Relaxed structures: Pd5S

In Pd5S, every Pd atom was replaced by Ni, Cu or Pt. Each began in the structure of Pd5S, and the atoms and the lattice relaxed within its symmetry.

Pd5S (C2/m), relaxed in r2SCAN (our DFT code):
{"group": "C2/m", "cell": {"a": 9.008, "b": 4.295, "c": 5.416, "beta": 121.53}, "sites": [["Pd", "2a", 0, 0, 0], ["Pd", "4i", 0.1287, 0.5, 0.7853], ["Pd", "4i", 0.207, 0.5, 0.331], ["S", "2c", 0, 0, 0.5]]}

Pd5S (started in C2/m), relaxed in HSE06 (our DFT code):
{"group": "P-1", "cell": {"a": 4.319, "b": 4.94, "c": 5.329, "alpha": 116.41, "beta": 90.01, "gamma": 115.91}, "sites": [["Pd", "1a", 0, 0, 0], ["Pd", "2i", 0.2855, 0.5709, 0.6654], ["Pd", "2i", 0.3763, 0.7528, 0.2188], ["S", "1b", 0, 0, 0.5]]}

Pd5S (C2/m), relaxed in WC (SIESTA):
{"group": "C2/m", "cell": {"a": 8.973, "b": 4.27, "c": 5.359, "beta": 121.99}, "sites": [["Pd", "2a", 0, 0, 0], ["Pd", "4i", 0.1339, 0.5, 0.7869], ["Pd", "4i", 0.2016, 0.5, 0.3289], ["S", "2c", 0, 0, 0.5]]}

Ni5S (C2/m), unstable to distortion according to a learned potential, relaxed in r2SCAN (our DFT code):
{"group": "C2/m", "cell": {"a": 8.139, "b": 3.818, "c": 4.818, "beta": 121.3}, "sites": [["Ni", "2a", 0, 0, 0], ["Ni", "4i", 0.1333, 0.5, 0.7868], ["Ni", "4i", 0.2015, 0.5, 0.3252], ["S", "2c", 0, 0, 0.5]]}

Ni5S (started in C2/m), unstable to distortion according to a learned potential, relaxed in HISS (our DFT code) (doubtful: a missing or small moment may come from starting with too little spin, or none):
{"group": "P-1", "cell": {"a": 3.848, "b": 4.455, "c": 4.72, "alpha": 116.79, "beta": 90.01, "gamma": 115.57}, "sites": [["Ni", "1a", 0, 0, 0], ["Ni", "2i", 0.2897, 0.5795, 0.6669], ["Ni", "2i", 0.3719, 0.7442, 0.2166], ["S", "1b", 0, 0, 0.5]]}

Ni5S (started in C2/m), unstable to distortion according to a learned potential, relaxed in HSE06 (our DFT code) (doubtful: a missing or small moment may come from starting with too little spin, or none):
{"group": "P-1", "cell": {"a": 3.852, "b": 4.476, "c": 4.758, "alpha": 117.15, "beta": 90.03, "gamma": 115.46}, "sites": [["Ni", "1a", 0, 0, 0], ["Ni", "2i", 0.2919, 0.5834, 0.6684], ["Ni", "2i", 0.3708, 0.7416, 0.2152], ["S", "1b", 0, 0, 0.5]]}

Ni5S (started in C2/m), unstable to distortion according to a learned potential, relaxed in WC (SIESTA):
{"group": "P-1", "cell": {"a": 3.826, "b": 4.495, "c": 4.805, "alpha": 117.74, "beta": 90.01, "gamma": 115.18}, "sites": [["Ni", "1a", 0, 0, 0], ["Ni", "2i", 0.3008, 0.6014, 0.6769], ["Ni", "2i", 0.3651, 0.7301, 0.2135], ["S", "1b", 0, 0, 0.5]]}

Cu5S (C2/m), unstable to distortion according to a learned potential, relaxed in r2SCAN (our DFT code):
{"group": "C2/m", "cell": {"a": 8.013, "b": 3.465, "c": 5.655, "beta": 110.22}, "sites": [["Cu", "2a", 0, 0, 0], ["Cu", "4i", 0.1611, 0.5, 0.8506], ["Cu", "4i", 0.1771, 0.5, 0.3168], ["S", "2c", 0, 0, 0.5]]}

Cu5S (started in C2/m), unstable to distortion according to a learned potential, relaxed in HSE06 (our DFT code) (doubtful: it relaxed to a cell whose proportions differ from the given one's by over 8%):
{"group": "P-1", "cell": {"a": 3.521, "b": 4.378, "c": 5.709, "alpha": 107.42, "beta": 90.03, "gamma": 113.7}, "sites": [["Cu", "1a", 0, 0, 0], ["Cu", "2i", 0.3239, 0.648, 0.6808], ["Cu", "2i", 0.3403, 0.6803, 0.1499], ["S", "1b", 0, 0, 0.5]]}

Cu5S (C2/m), unstable to distortion according to a learned potential, relaxed in WC (SIESTA):
{"group": "C2/m", "cell": {"a": 8.253, "b": 3.431, "c": 5.345, "beta": 108.58}, "sites": [["Cu", "2a", 0, 0, 0], ["Cu", "4i", 0.1661, 0.5, 0.325], ["Cu", "4i", 0.1685, 0.5, 0.8427], ["S", "2c", 0, 0, 0.5]]}

Pt5S (C2/m), unstable to distortion according to a learned potential, relaxed in r2SCAN (our DFT code):
{"group": "C2/m", "cell": {"a": 9.402, "b": 3.469, "c": 7.042, "beta": 125.0}, "sites": [["Pt", "2a", 0, 0, 0], ["Pt", "4i", 0.1251, 0.5, 0.8241], ["Pt", "4i", 0.2111, 0.5, 0.3356], ["S", "2c", 0, 0, 0.5]]}

Pt5S (started in C2/m), unstable to distortion according to a learned potential, relaxed in HISS (our DFT code):
{"group": "P-1", "cell": {"a": 3.467, "b": 4.999, "c": 5.945, "alpha": 90.09, "beta": 106.94, "gamma": 110.2}, "sites": [["Pt", "1a", 0, 0, 0], ["Pt", "2i", 0.1967, 0.5739, 0.8206], ["Pt", "2i", 0.3747, 0.0884, 0.6619], ["S", "1h", 0.5, 0.5, 0.5]]}

Pt5S (started in C2/m), unstable to distortion according to a learned potential, relaxed in WC (SIESTA):
{"group": "P-1", "cell": {"a": 3.417, "b": 4.979, "c": 6.097, "alpha": 77.39, "beta": 73.74, "gamma": 69.95}, "sites": [["Pt", "1a", 0, 0, 0], ["Pt", "2i", 0.2904, 0.0861, 0.3336], ["Pt", "2i", 0.3733, 0.4302, 0.8235], ["S", "1g", 0, 0.5, 0.5]]}

Ni5S (P-1), held on the lattice of Pd5S, spin-polarized, relaxed in PBEsol (our DFT code) (doubtful: the cells may differ in a second way, such as a distortion that only some of them made, so their differences needn't come from the stated change):
{"group": "P-1", "cell": {"a": 4.241, "b": 4.944, "c": 5.299, "alpha": 63.07, "beta": 66.41, "gamma": 64.61}, "sites": [["Ni", "1a", 0, 0, 0], ["Ni", "2i", 0.2894, 0.1146, 0.3199], ["Ni", "2i", 0.324, 0.4378, 0.775], ["S", "1g", 0, 0.5, 0.5]]}

Ni5S (P-1), held on the lattice of Pd5S, spin-polarized, relaxed in r2SCAN (our DFT code) (doubtful):
{"group": "P-1", "cell": {"a": 4.295, "b": 4.991, "c": 5.35, "alpha": 63.1, "beta": 66.34, "gamma": 64.52}, "sites": [["Ni", "1a", 0, 0, 0], ["Ni", "2i", 0.2698, 0.1528, 0.2799], ["Ni", "2i", 0.389, 0.3494, 0.766], ["S", "1g", 0, 0.5, 0.5]]}

Ni5S (P-1), held on the lattice of Pd5S, spin-polarized, relaxed in HISS (our DFT code) (doubtful):
{"group": "P-1", "cell": {"a": 4.357, "b": 4.917, "c": 5.25, "alpha": 64.93, "beta": 89.99, "gamma": 63.72}, "sites": [["Ni", "1a", 0, 0, 0], ["Ni", "2i", 0.3011, 0.3985, 0.6995], ["Ni", "2i", 0.3519, 0.2646, 0.2113], ["S", "1b", 0, 0, 0.5]]}

Ni5S (P-1), held on the lattice of Pd5S, spin-polarized, relaxed in HSE06 (our DFT code) (doubtful):
{"group": "P-1", "cell": {"a": 4.316, "b": 4.942, "c": 5.334, "alpha": 63.52, "beta": 90.0, "gamma": 64.11}, "sites": [["Ni", "1a", 0, 0, 0], ["Ni", "2i", 0.307, 0.3956, 0.7016], ["Ni", "2i", 0.3421, 0.2772, 0.2054], ["S", "1b", 0, 0, 0.5]]}

Ni5S (P-1), held on the lattice of Pd5S, spin-polarized, relaxed in WC (SIESTA) (doubtful):
{"group": "P-1", "cell": {"a": 4.269, "b": 4.967, "c": 5.287, "alpha": 62.88, "beta": 66.19, "gamma": 64.55}, "sites": [["Ni", "1a", 0, 0, 0], ["Ni", "2i", 0.2938, 0.1021, 0.3183], ["Ni", "2i", 0.3313, 0.4575, 0.7799], ["S", "1g", 0, 0.5, 0.5]]}
